Magnetic moments of Be15Zr6Co8 (Fm-3m)

The starting structure is Materials Project mp-1207415.

Method
VASP relaxed the atoms and the lattice in PBE, with PBE PAW potentials (Be, Co, Zr_sv), a 520 eV cutoff, Gaussian smearing of 0.1 eV and 4×4×4 k-points along the computed cell's own vectors. The spins are collinear and spin–orbit coupling is left out, so no moment has an orbital part. An atom's moment is the part within a sphere round it, so the atoms' moments needn't add up to the cell's.

Computing times, on virtual CPUs of a shared server
Method | k-points | Work | Runs | Total CPU time
PBE (VASP) | 4×4×4 | 1 cell of 29 atoms, relaxed | 5 | 2.2 h
A total includes any relaxation, mostly from another method's geometry, and further runs for band edges, spin states, other properties or references, whose cells and meshes can differ.

The PBE formation energy is against the pure elements, each relaxed by the same method, and has no fitted corrections. In a test on known compounds, such values lay typically 0.05 eV per atom from measured enthalpies, and over 0.18 in one case of ten. It doesn't show whether the crystal is stable against other compounds.

Structure
The crystal is cubic (Fm-3m). Its 29-atom cell in fractional coordinates:
a, b, c = 7.771, 7.771, 7.771 Å; α, β, γ = 60°, 60°, 60°
Be 0.821 0.821 0.821
Be 0.179 0.179 0.179
Be 0.821 0.821 0.5369
Be 0.821 0.5369 0.821
Be 0.179 0.179 0.4631
Be 0.179 0.4631 0.179
Be 0.5369 0.821 0.821
Be 0.4631 0.179 0.179
Be 0 0.5 0.5
Be 0.5 0 0
Be 0.5 0 0.5
Be 0 0.5 0
Be 0.5 0.5 0
Be 0 0 0.5
Be 0.5 0.5 0.5
Co 0.6248 0.6248 0.6248
Co 0.3752 0.3752 0.3752
Co 0.6248 0.6248 0.1257
Co 0.6248 0.1257 0.6248
Co 0.3752 0.3752 0.8743
Co 0.3752 0.8743 0.3752
Co 0.1257 0.6248 0.6248
Co 0.8743 0.3752 0.3752
Zr 0.2119 0.7881 0.7881
Zr 0.7881 0.2119 0.2119
Zr 0.7881 0.2119 0.7881
Zr 0.2119 0.7881 0.2119
Zr 0.7881 0.7881 0.2119
Zr 0.2119 0.2119 0.7881

Spin moments in μB, in the same order of atoms:
PBE: 0.00 0.00 0.00 0.00 0.00 0.00 0.00 0.00 0.00 0.00 0.00 0.00 0.00 0.00 0.00 0.00 0.00 0.00 0.00 0.00 0.00 0.00 0.00 0.00 0.00 0.00 0.00 0.00 0.00

Results
Net spin moment of the 29-atom cell: PBE gives 0.00 μB
Formation energy: PBE gives −0.316 eV/atom
Volume: PBE gives 11.44 Å³ per atom

In PBE the state given has no atom with a moment of 0.1 μB or more, and no gap or one of under 0.1 eV. Its spins started with sizes of 2.5 μB on Co. The crystal was first relaxed from a start with parallel spins, and two other patterns of signs were then tried at that geometry. Both ended with much the same moments as the first. An order that wasn't tried may lie lower. The relaxation kept the symmetry of the atoms and their starting spins. Any distortions of under 0.02 Å were then averaged out.